Relaxed structures: GeSiCSn

In GeSiCSn, every Ge atom was replaced by Ti, Ta or Pb. Each began in the structure of GeSiCSn, and the atoms and the lattice relaxed within its symmetry.

GeSiCSn (Pmm2), unstable to distortion according to a learned potential, relaxed in PBE (VASP):
{"group": "Pmm2", "cell": {"a": 3.177, "b": 4.026, "c": 5.859}, "sites": [["C", "1a", 0, 0, 0.0275], ["Ge", "1d", 0.5, 0.5, 0.4346], ["Si", "1c", 0.5, 0, 0.1997], ["Sn", "1b", 0, 0.5, 0.8382]]}

TiSiCSn (Pmm2), spin-polarized, unstable to distortion according to a learned potential, relaxed in PBE (VASP):
{"group": "Pmm2", "cell": {"a": 3.056, "b": 3.213, "c": 7.181}, "sites": [["C", "1a", 0, 0, 0.0291], ["Si", "1c", 0.5, 0, 0.1749], ["Sn", "1b", 0, 0.5, 0.8192], ["Ti", "1d", 0.5, 0.5, 0.4768]]}

TaSiCSn (Pmm2), held on the lattice of GeSiCSn, relaxed in PBE (VASP):
{"group": "Pmm2", "cell": {"a": 3.177, "b": 4.026, "c": 5.859}, "sites": [["C", "1a", 0, 0, 0.0207], ["Si", "1c", 0.5, 0, 0.1897], ["Sn", "1b", 0, 0.5, 0.8424], ["Ta", "1d", 0.5, 0.5, 0.4472]]}
